Relaxed structures: Y2C2IBr

In a sheet of Y2C2IBr, one Br atom in 4 was replaced by S, Cl or Se. All runs used one cell of 24 atoms, in which the atoms and the in-plane lattice relaxed.

A sheet of Y2C2IBr, relaxed in LDA (GPAW):
24
Lattice="7.4874 0 0 -3.7437 6.9295 0 0 0 19.8097" pbc="T T F"
Br 1.872 1.977 6.542
Br 5.616 1.977 6.542
Br 0 5.442 6.542
Br 3.744 5.442 6.542
Y 0 0.869 8.362
Y 3.744 0.869 8.362
Y -1.872 4.334 8.362
Y 1.872 4.334 8.362
C 0 2.917 9.416
C 3.744 2.917 9.416
C -1.872 6.382 9.416
C 1.872 6.382 9.416
C 1.872 0.557 10.138
C 5.616 0.557 10.138
C 0 4.022 10.138
C 3.744 4.022 10.138
Y 1.872 2.605 11.189
Y 5.616 2.605 11.189
Y 0 6.07 11.189
Y 3.744 6.07 11.189
I 0 1.468 13.274
I 3.744 1.468 13.274
I -1.872 4.933 13.274
I 1.872 4.933 13.274

S substituting for Br in a sheet of Y2C2IBr, 1 in 4, relaxed in LDA (GPAW):
24
Lattice="7.5388 0 0 -3.7694 6.8891 0 0 0 19.8097" pbc="T T F"
Br 5.654 1.978 6.526
Br -0.003 5.375 6.548
Br 3.772 5.375 6.548
S 1.885 1.963 6.757
Y 0.071 0.914 8.252
Y 3.699 0.914 8.252
Y 1.885 4.181 8.304
Y -1.885 4.29 8.351
C -0.019 2.901 9.424
C 3.788 2.901 9.424
C -1.885 6.341 9.439
C 1.885 6.321 9.402
C 5.654 0.526 10.11
C 1.885 0.559 10.15
C -0.005 3.991 10.166
C 3.775 3.991 10.166
Y 1.885 2.62 11.207
Y 5.654 2.612 11.196
Y -0.012 6.048 11.183
Y 3.782 6.048 11.183
I -0.001 1.478 13.274
I 3.771 1.478 13.274
I -1.885 4.925 13.275
I 1.885 4.94 13.271

Cl substituting for Br in a sheet of Y2C2IBr, 1 in 4, relaxed in LDA (GPAW):
24
Lattice="7.4727 0 0 -3.7363 6.9002 0 0 0 19.8097" pbc="T T F"
Br 5.604 1.966 6.519
Br 0.001 5.409 6.521
Br 3.735 5.409 6.521
Cl 1.868 1.951 6.722
Y 0.01 0.868 8.343
Y 3.726 0.868 8.343
Y -1.868 4.313 8.349
Y 1.868 4.295 8.346
C -0.001 2.908 9.405
C 3.737 2.908 9.405
C -1.868 6.359 9.404
C 1.868 6.351 9.396
C 1.868 0.558 10.137
C 5.604 0.551 10.125
C -0.001 4.005 10.139
C 3.737 4.005 10.139
Y 1.868 2.602 11.194
Y 5.604 2.598 11.187
Y -0.001 6.051 11.188
Y 3.737 6.051 11.188
I -0.001 1.469 13.279
I 3.737 1.469 13.279
I -1.868 4.919 13.277
I 1.868 4.922 13.279

Se substituting for Br in a sheet of Y2C2IBr, 1 in 4, relaxed in LDA (GPAW):
24
Lattice="7.5508 0 0 -3.7754 6.9176 0 0 0 19.8097" pbc="T T F"
Se 1.888 1.988 6.608
Br 5.663 1.988 6.552
Br -0.007 5.409 6.567
Br 3.782 5.409 6.567
Y 0.056 0.907 8.28
Y 3.719 0.907 8.28
Y 1.888 4.235 8.318
Y -1.888 4.314 8.359
C -0.012 2.906 9.441
C 3.788 2.906 9.441
C -1.888 6.365 9.443
C 1.888 6.359 9.407
C 5.663 0.531 10.123
C 1.888 0.553 10.154
C -0.003 4.011 10.157
C 3.779 4.011 10.157
Y 1.888 2.619 11.201
Y 5.663 2.615 11.194
Y -0.01 6.068 11.183
Y 3.786 6.068 11.183
I -0.001 1.477 13.269
I 3.776 1.477 13.269
I -1.888 4.939 13.269
I 1.888 4.949 13.264
